Computed properties of Sc4Bi3Se (Cmmm)

The starting structure is a calculated one from the Alexandria database (agm006051939).

How was it computed?
VASP relaxed the cell in r2SCAN, with PBE PAW potentials (Sc_sv, Se, Bi_d), a 450 eV cutoff, Gaussian smearing of 0.1 eV. A copy was also relaxed with PBEsol (VASP) and the machine-learned potential PET-OMAD-S.

Computing times, on virtual CPUs of a shared Intel Xeon server
Method | k-points | One run
r2SCAN (VASP) | 6×6×10 | not given
r2SCAN (GPAW) | 6×6×10 | 6.9 min on 8 CPUs
PBEsol (VASP) | 6×6×10 | not given
mBEEF (VASP) | 6×6×10 | not given
PET-OMAD-S | n/a | under 1 s on 1 CPU
One run is the wall time to compute the 8-atom cell from scratch, at fixed geometry with those k-points, plus any analysis of its bands, orbitals and charges, which differs between methods.

The density of states is a broadened average over interpolated bands, and can be 20% or more from the value at the Fermi level itself.

Where are the atoms?
data_Sc4Bi3Se
_symmetry_space_group_name_H-M 'Cmmm'
_symmetry_Int_Tables_number 65
_cell_length_a 8.344
_cell_length_b 11.771
_cell_length_c 4.157
_cell_angle_alpha 90
_cell_angle_beta 90
_cell_angle_gamma 90
loop_
_atom_site_label
_atom_site_fract_x
_atom_site_fract_y
_atom_site_fract_z
Sc1 0.2392 0 0
Sc2 0 0.2438 0.5
Se1 0 0 0.5
Bi1 0 0.5 0.5
Bi2 0.25 0.25 0

What does the calculation predict?
Property | r2SCAN | PBEsol | PET-OMAD-S
Formation energy (eV/atom) | −1.067 | −0.938 | −0.954
Volume per atom (Å³) | 25.52 | 24.58 | 24.55
Bulk modulus (GPa) | n/a | n/a | 69
Density of states at E_F (states/eV per atom) | 0.36 | 0.40 | n/a

It has no band gap in r2SCAN, and the states at the Fermi level are mainly Sc d.

What is known of its stability?
At 0 K, PET-OMAD-S finds no imaginary vibration in a supercell of 16 atoms.